Relaxed structures: Ag2ClBr

Films of Ag2ClBr with (110) faces were cut to different thicknesses. Each has the bulk's composition, and bare surfaces. The in-plane lattice was held at the bulk's, and all atoms relaxed.

Ag2ClBr (I-42d), relaxed in r2SCAN (VASP):
{"group": "I-42d", "cell": {"a": 6.076, "c": 12.355}, "sites": [["Ag", "8d", 0.2344, 0.75, 0.625], ["Br", "4a", 0, 0, 0], ["Cl", "4b", 0, 0, 0.5]]}

The (110) surface of Ag2ClBr (I-42d), 4.2 Å film, relaxed in r2SCAN (VASP):
8
Lattice="7.5256 -0.0457 0 -2.5793 7.0699 0 0 0 15.2474" pbc="T T F"
Br 5.644 3.621 6.065
Cl 3.799 0.194 7.051
Ag -0.701 5.721 7.132
Ag 3.676 2.732 7.556
Ag -0.086 2.755 7.691
Ag 3.062 5.699 8.116
Cl 0.037 0.217 8.196
Br 1.881 3.644 9.182

The (110) surface of Ag2ClBr (I-42d), 4.2 Å film, relaxed in PBEsol (GPAW):
8
Lattice="7.3795 -0.0065 0 -2.4932 6.9456 0 0 0 15.2474" pbc="T T F"
Br 5.57 3.568 6.044
Cl 3.695 0.216 7.094
Ag -0.671 5.609 7.121
Ag 3.646 2.748 7.546
Ag -0.044 2.751 7.701
Ag 3.019 5.605 8.126
Cl 0.005 0.219 8.153
Br 1.881 3.571 9.203

The (110) surface of Ag2ClBr (I-42d), 6.4 Å film, relaxed in r2SCAN (VASP):
12
Lattice="7.5256 -0.0457 0 -2.5793 7.0699 0 0 0 17.3686" pbc="T T F"
Br 6.012 3.171 6.186
Cl 0.848 6.75 6.561
Ag 3.887 2.026 7.305
Ag -1.314 5.538 7.342
Ag -0.495 2.872 8.6
Cl 7.36 0.071 8.684
Br 2.276 3.651 8.684
Ag 2.075 6.522 8.769
Ag -0.71 6.395 10.026
Ag 4.348 2.682 10.064
Cl -1.123 3.951 10.808
Br 3.987 0.296 11.183

The (110) surface of Ag2ClBr (I-42d), 6.4 Å film, relaxed in PBEsol (GPAW):
12
Lattice="7.3795 -0.0065 0 -2.4932 6.9456 0 0 0 17.3686" pbc="T T F"
Br 6.15 3.385 6.111
Cl 1.072 6.909 6.523
Ag 4.083 2.309 7.284
Ag -1.033 5.694 7.301
Ag -0.581 2.946 8.573
Cl 7.217 0.108 8.684
Br 2.244 3.61 8.684
Ag 1.917 6.493 8.796
Ag 4.088 2.317 10.085
Ag -0.822 5.993 10.067
Cl -1.258 3.601 10.845
Br 3.772 0.008 11.258

The (110) surface of Ag2ClBr (I-42d), 8.5 Å film, relaxed in r2SCAN (VASP):
16
Lattice="7.5256 -0.0457 0 -2.5793 7.0699 0 0 0 19.4898" pbc="T T F"
Br 5.951 3.359 6.275
Cl 3.719 0.036 6.687
Ag -0.738 5.615 7.291
Ag 4.084 2.264 7.856
Cl 0.108 0.13 8.588
Ag -0.524 2.772 8.586
Br 2.129 3.814 8.752
Ag 2.583 6.594 8.786
Br 3.419 0.279 10.738
Ag 3.873 3.059 10.704
Cl -1.182 3.665 10.901
Ag -1.814 6.307 10.904
Ag 2.794 5.799 11.633
Ag 0.551 2.08 12.199
Cl 2.43 3.571 12.802
Br 4.661 6.894 13.214

The (110) surface of Ag2ClBr (I-42d), 8.5 Å film, relaxed in PBEsol (GPAW):
16
Lattice="7.3795 -0.0065 0 -2.4932 6.9456 0 0 0 19.4898" pbc="T T F"
Br 5.886 3.272 6.3
Cl 3.639 0.039 6.739
Ag -0.687 5.476 7.293
Ag 4.04 2.229 7.91
Cl 0.119 0.145 8.534
Ag -0.566 2.806 8.664
Br 2.095 3.785 8.734
Ag 2.577 6.536 8.84
Ag 3.823 3.063 10.65
Br 3.342 0.312 10.756
Ag -1.813 6.279 10.826
Cl -1.128 3.618 10.956
Ag 2.794 5.702 11.58
Ag 0.56 2.003 12.197
Cl 2.392 3.512 12.751
Br 4.639 6.744 13.19

The (110) surface of Ag2ClBr (I-42d), 10.6 Å film, relaxed in r2SCAN (VASP):
20
Lattice="7.5256 -0.0457 0 -2.5793 7.0699 0 0 0 21.6109" pbc="T T F"
Br 6.045 3.437 6.454
Cl 3.656 0.02 6.615
Ag -0.908 5.782 7.497
Ag 3.949 2.256 7.661
Ag 0.137 3.212 8.495
Cl 0.149 0.47 8.616
Ag 2.661 6.804 8.592
Br 2.6 4.002 9.05
Ag -1.39 6.002 10.423
Br 3.639 0.064 10.805
Cl -1.225 3.49 10.805
Ag 3.879 2.752 11.188
Br 4.528 6.74 12.561
Cl 2.081 3.213 12.995
Ag 1.91 5.738 13.019
Ag -0.505 2.3 13.116
Ag -0.899 6.104 13.949
Ag 4.249 2.373 14.114
Cl 3.686 0.064 14.996
Br -1.305 3.732 15.157

The (110) surface of Ag2ClBr (I-42d), 10.6 Å film, relaxed in PBEsol (GPAW):
20
Lattice="7.3795 -0.0065 0 -2.4932 6.9456 0 0 0 21.6109" pbc="T T F"
Br 6.03 3.527 6.335
Cl 3.495 0.073 6.508
Ag 4.197 2.197 7.599
Ag -0.739 5.668 7.705
Ag 2.324 6.299 8.483
Cl 7.249 0.199 8.636
Ag -0.206 2.865 8.554
Br 2.378 3.606 8.884
Ag -1.342 6.041 10.529
Br 3.625 0.043 10.805
Cl 6.089 3.497 10.805
Ag 3.683 2.691 11.082
Br 7.229 0.009 12.727
Cl 2.206 3.523 12.975
Ag -0.324 2.697 13.057
Ag 2.182 6.098 13.128
Ag 4.237 2.248 13.906
Ag -0.704 5.723 14.012
Cl 3.553 0.155 15.103
Br 6.041 3.543 15.276
